Computed properties of Cu2CdGeS4 (Aem2)

Cu2CdGeS4 was derived from Cu2CdGeS4 (I-42m) by rearranging the Cu and Cd atoms into a pattern of space group Aem2.

Method
We optimised the atoms and lattice with plane-wave HSE06 in VASP, keeping the symmetry. For comparison we relaxed it with r2SCAN (VASP) and the machine-learned potential PET-MAD-S 1.6.

Computing times, on virtual CPUs of a shared Intel Xeon server
Method | k-points | One run
HSE06 (VASP) | 3×3×2 | 15 min on 16 CPUs
r2SCAN (VASP) | 4×4×3 | 3.4 min on 12 CPUs
HLE17 (VASP) | 4×4×3 | 7.3 min on 4 CPUs
SCAN0 (VASP) | 2×2×2 | 4 min on 16 CPUs
PET-MAD-S 1.6 | n/a | under 1 s on 1 CPU
One run is the wall time to compute the 16-atom cell from scratch, at fixed geometry with those k-points, plus any analysis of its bands, orbitals and charges, which differs between methods. Semilocal runs correct the energies, forces and stresses of HSE06 (VASP) for a coarse k-mesh, and a single run's time leaves them out.

The formation energy's elemental references include the S8 molecule. The HSE06 k-mesh is coarse, which can put its gap about 0.05 eV off.

Structure
The crystal is orthorhombic, Aem2 (No. 39), with a = 7.716 Å, b = 7.696 Å, c = 10.887 Å. Its sites are S 8d (0.270, 0.010, 0.3657), 4c (0.489, 1/4, 0.1223), 4c (0.008, 1/4, 0.1470); Cu 4b (1/2, 0, 0.0057), 4c (0.731, 1/4, 0.2500); Cd 4a (0, 0, 0.4945); Ge 4c (0.265, 1/4, 0.2493).

Properties
Property | Method and value
Band gap (eV) | HSE06 gives 1.46, r2SCAN gives 0.47
Formation energy (eV/atom) | HSE06 gives −0.502, r2SCAN gives −0.505, PET-MAD-S 1.6 gives −0.525
Volume per atom (Å³) | HSE06 gives 20.20, r2SCAN gives 19.85, PET-MAD-S 1.6 gives 19.83
Bulk modulus (GPa) | PET-MAD-S 1.6 gives 70

In HSE06 the gap is direct in this ordered cell; the valence edge is mainly Cu d and S p. SCAN0 typically makes a semiconductor's gap 0.7 eV too wide. The hybrid SCAN0 in the program VASP disagrees on the band gap, giving 2.31 eV.

Experiment
A sample of this composition has been made, with a cell that fits Pmn21 (quoted by Brik et al., 2013).

Stability
At 0 K, PET-MAD-S 1.6 finds no imaginary vibration in a supercell of 64 atoms. In HSE06 another ordering, of space group Fmm2, lies 23 meV/atom lower.